Relaxed structures: KGeSb

In KGeSb, every K atom was replaced by Na or Cs. Each began in the structure of KGeSb, and the atoms and the lattice relaxed within its symmetry.

KGeSb (P3m1), relaxed in PBEsol (Quantum ESPRESSO):
{"group": "P3m1", "cell": {"a": 4.124, "c": 6.299}, "sites": [["Ge", "1b", "1/3", "2/3", 0.3742], ["K", "1a", 0, 0, 0.0007], ["Sb", "1c", "2/3", "1/3", 0.582]]}

KGeSb (P3m1), relaxed in LDA (GPAW):
{"group": "P3m1", "cell": {"a": 4.086, "c": 6.158}, "sites": [["Ge", "1b", "1/3", "2/3", 0.3722], ["K", "1a", 0, 0, 0.0013], ["Sb", "1c", "2/3", "1/3", 0.5834]]}

KGeSb (P3m1), relaxed in vdW-DF3-opt2 (Quantum ESPRESSO):
{"group": "P3m1", "cell": {"a": 4.164, "c": 6.234}, "sites": [["Ge", "1b", "1/3", "2/3", 0.3725], ["K", "1a", 0, 0, 0.0004], ["Sb", "1c", "2/3", "1/3", 0.584]]}

KGeSb (P3m1), relaxed in MS2 (GPAW):
{"group": "P3m1", "cell": {"a": 4.117, "c": 6.459}, "sites": [["Ge", "1b", "1/3", "2/3", 0.3777], ["K", "1a", 0, 0, 0], ["Sb", "1c", "2/3", "1/3", 0.5792]]}

NaGeSb (P3m1), relaxed in PBEsol (Quantum ESPRESSO):
{"group": "P3m1", "cell": {"a": 4.007, "c": 5.889}, "sites": [["Ge", "1b", "1/3", "2/3", 0.3621], ["Na", "1a", 0, 0, 0.0013], ["Sb", "1c", "2/3", "1/3", 0.5935]]}

NaGeSb (P3m1), relaxed in LDA (GPAW):
{"group": "P3m1", "cell": {"a": 3.966, "c": 5.775}, "sites": [["Ge", "1b", "1/3", "2/3", 0.3604], ["Na", "1a", 0, 0, 0.0014], ["Sb", "1c", "2/3", "1/3", 0.5952]]}

NaGeSb (P3m1), relaxed in vdW-DF3-opt2 (Quantum ESPRESSO):
{"group": "P3m1", "cell": {"a": 4.044, "c": 5.834}, "sites": [["Ge", "1b", "1/3", "2/3", 0.3599], ["Na", "1a", 0, 0, 0.0013], ["Sb", "1c", "2/3", "1/3", 0.5957]]}

NaGeSb (P3m1), relaxed in MS2 (GPAW):
{"group": "P3m1", "cell": {"a": 3.993, "c": 5.956}, "sites": [["Ge", "1b", "1/3", "2/3", 0.3641], ["Na", "1a", 0, 0, 0.0014], ["Sb", "1c", "2/3", "1/3", 0.5914]]}

CsGeSb (P3m1), relaxed in PBEsol (Quantum ESPRESSO):
{"group": "P3m1", "cell": {"a": 4.254, "c": 6.618}, "sites": [["Cs", "1a", 0, 0, 0.0026], ["Ge", "1b", "1/3", "2/3", 0.3828], ["Sb", "1c", "2/3", "1/3", 0.5715]]}

CsGeSb (P3m1), relaxed in LDA (GPAW):
{"group": "P3m1", "cell": {"a": 4.214, "c": 6.521}, "sites": [["Cs", "1a", 0, 0, 0.0028], ["Ge", "1b", "1/3", "2/3", 0.3821], ["Sb", "1c", "2/3", "1/3", 0.572]]}

CsGeSb (P3m1), relaxed in vdW-DF3-opt2 (Quantum ESPRESSO):
{"group": "P3m1", "cell": {"a": 4.292, "c": 6.654}, "sites": [["Cs", "1a", 0, 0, 0.0017], ["Ge", "1b", "1/3", "2/3", 0.3828], ["Sb", "1c", "2/3", "1/3", 0.5724]]}

CsGeSb (P3m1), relaxed in MS2 (GPAW):
{"group": "P3m1", "cell": {"a": 4.246, "c": 6.866}, "sites": [["Cs", "1a", 0, 0, 0.0017], ["Ge", "1b", "1/3", "2/3", 0.3867], ["Sb", "1c", "2/3", "1/3", 0.5684]]}
